Relaxed structures: GaBNSb

Hydrostatic pressure was applied to GaBNSb. The atoms and the lattice relaxed at each pressure.

GaBNSb (P3m1), at 1.5 GPa, relaxed in r2SCAN+rVV10 (VASP):
{"group": "P3m1", "cell": {"a": 3.242, "c": 19.894}, "sites": [["B", "1a", 0, 0, 0.0309], ["B", "1a", 0, 0, 0.266], ["B", "1c", "2/3", "1/3", 0.4325], ["Ga", "1a", 0, 0, 0.6366], ["Ga", "1c", "2/3", "1/3", 0.1544], ["Ga", "1c", "2/3", "1/3", 0.9222], ["N", "1a", 0, 0, 0.1903], ["N", "1a", 0, 0, 0.9576], ["N", "1c", "2/3", "1/3", 0.0587], ["Sb", "1a", 0, 0, 0.488], ["Sb", "1c", "2/3", "1/3", 0.3233], ["Sb", "1c", "2/3", "1/3", 0.7895]]}

GaBNSb (P3m1), at 1.5 GPa, relaxed in rev-vdW-DF2 (VASP):
{"group": "P3m1", "cell": {"a": 3.254, "c": 19.981}, "sites": [["B", "1a", 0, 0, 0.0304], ["B", "1a", 0, 0, 0.2657], ["B", "1c", "2/3", "1/3", 0.4327], ["Ga", "1a", 0, 0, 0.64], ["Ga", "1c", "2/3", "1/3", 0.1539], ["Ga", "1c", "2/3", "1/3", 0.921], ["N", "1a", 0, 0, 0.1904], ["N", "1a", 0, 0, 0.9571], ["N", "1c", "2/3", "1/3", 0.0581], ["Sb", "1a", 0, 0, 0.4892], ["Sb", "1c", "2/3", "1/3", 0.3234], ["Sb", "1c", "2/3", "1/3", 0.788]]}

GaBNSb (P3m1), at 3 GPa, relaxed in r2SCAN+rVV10 (VASP):
{"group": "P3m1", "cell": {"a": 3.226, "c": 19.759}, "sites": [["B", "1a", 0, 0, 0.0302], ["B", "1a", 0, 0, 0.2663], ["B", "1c", "2/3", "1/3", 0.4337], ["Ga", "1a", 0, 0, 0.6387], ["Ga", "1c", "2/3", "1/3", 0.1541], ["Ga", "1c", "2/3", "1/3", 0.9207], ["N", "1a", 0, 0, 0.1903], ["N", "1a", 0, 0, 0.9564], ["N", "1c", "2/3", "1/3", 0.058], ["Sb", "1a", 0, 0, 0.4899], ["Sb", "1c", "2/3", "1/3", 0.3241], ["Sb", "1c", "2/3", "1/3", 0.7876]]}

GaBNSb (P3m1), at 3 GPa, relaxed in rev-vdW-DF2 (VASP):
{"group": "P3m1", "cell": {"a": 3.236, "c": 19.853}, "sites": [["B", "1a", 0, 0, 0.0298], ["B", "1a", 0, 0, 0.2661], ["B", "1c", "2/3", "1/3", 0.4338], ["Ga", "1a", 0, 0, 0.6411], ["Ga", "1c", "2/3", "1/3", 0.1537], ["Ga", "1c", "2/3", "1/3", 0.9197], ["N", "1a", 0, 0, 0.1904], ["N", "1a", 0, 0, 0.9561], ["N", "1c", "2/3", "1/3", 0.0576], ["Sb", "1a", 0, 0, 0.4911], ["Sb", "1c", "2/3", "1/3", 0.3242], ["Sb", "1c", "2/3", "1/3", 0.7864]]}

GaBNSb (P3m1), at 4.5 GPa, relaxed in r2SCAN+rVV10 (VASP):
{"group": "P3m1", "cell": {"a": 3.211, "c": 19.648}, "sites": [["B", "1a", 0, 0, 0.0297], ["B", "1a", 0, 0, 0.2667], ["B", "1c", "2/3", "1/3", 0.4346], ["Ga", "1a", 0, 0, 0.64], ["Ga", "1c", "2/3", "1/3", 0.154], ["Ga", "1c", "2/3", "1/3", 0.9195], ["N", "1a", 0, 0, 0.1903], ["N", "1a", 0, 0, 0.9555], ["N", "1c", "2/3", "1/3", 0.0575], ["Sb", "1a", 0, 0, 0.4915], ["Sb", "1c", "2/3", "1/3", 0.3248], ["Sb", "1c", "2/3", "1/3", 0.7861]]}

GaBNSb (P3m1), at 4.5 GPa, relaxed in rev-vdW-DF2 (VASP):
{"group": "P3m1", "cell": {"a": 3.22, "c": 19.746}, "sites": [["B", "1a", 0, 0, 0.0294], ["B", "1a", 0, 0, 0.2663], ["B", "1c", "2/3", "1/3", 0.4346], ["Ga", "1a", 0, 0, 0.6419], ["Ga", "1c", "2/3", "1/3", 0.1536], ["Ga", "1c", "2/3", "1/3", 0.9186], ["N", "1a", 0, 0, 0.1905], ["N", "1a", 0, 0, 0.9553], ["N", "1c", "2/3", "1/3", 0.0571], ["Sb", "1a", 0, 0, 0.4926], ["Sb", "1c", "2/3", "1/3", 0.3249], ["Sb", "1c", "2/3", "1/3", 0.7851]]}
